Trigonal Ba6PtNi from first principles

The starting structure is a calculated one from the Alexandria database (agm005783867).

Method
Structure relaxed by r2SCAN in our DFT code. Also run on that structure: the hybrid HSE06 (our DFT code). Relaxed separately: PBEsol (our DFT code) and the machine-learned potential PET-OMat-S.

Computing times, on virtual CPUs of a shared AMD EPYC server
Method | k-points | One run
r2SCAN (our DFT code) | 5×5×2 | 64 s on 2 CPUs
r2SCAN (VASP) | 5×5×2 | not given
PBEsol (our DFT code) | 5×5×2 | 62 s on 1 CPU
r2SCAN+rVV10 (our DFT code) | 5×5×2 | 46 s on 8 CPUs
HSE06 (our DFT code) | 5×5×2 | 90 s on 8 CPUs
PET-OMat-S | n/a | under 1 s on 1 CPU
One run is the wall time to compute the 16-atom cell from scratch, at fixed geometry with those k-points, plus any analysis of its bands, orbitals and charges, which differs between methods.

The properties listed below are for a state with no moment on Ni. HSE06 tends to make a metal's bands too wide and its moments too large, so a GGA is often nearer to measurement. The density of states is a broadened average over interpolated bands, and can be 20% or more from the value at the Fermi level itself.

Properties
Property | r2SCAN | HSE06 | PBEsol | PET-OMat-S
Formation energy (eV/atom) | −0.245 | n/a | −0.219 | −0.238
Volume per atom (Å³) | 49.05 | n/a | 45.26 | 49.03
Bulk modulus (GPa) | n/a | n/a | 15 | 13
Density of states within 0.4 eV of E_F (states/eV per atom) | 0.83 | 0.70 | 0.85 | n/a
Shear modulus (GPa) | n/a | n/a | 9 | 7
Debye temperature from elasticity (K) | n/a | n/a | 126 | 113
Highest phonon at Γ (cm⁻¹) | n/a | n/a | 110 | 105

It has no band gap in r2SCAN. It has none in HSE06 either.

Stability
At 0 K, PBEsol finds no imaginary vibration at the zone centre.

Structure
data_Ba6PtNi
_symmetry_space_group_name_H-M 'P-31c'
_symmetry_Int_Tables_number 163
_cell_length_a 7.8
_cell_length_b 7.8
_cell_length_c 14.895
_cell_angle_alpha 90
_cell_angle_beta 90
_cell_angle_gamma 120
loop_
_atom_site_label
_atom_site_fract_x
_atom_site_fract_y
_atom_site_fract_z
Ni1 0 0 0
Ba1 0.016 0.3333 0.1247
Pt1 0.3333 0.6667 0.25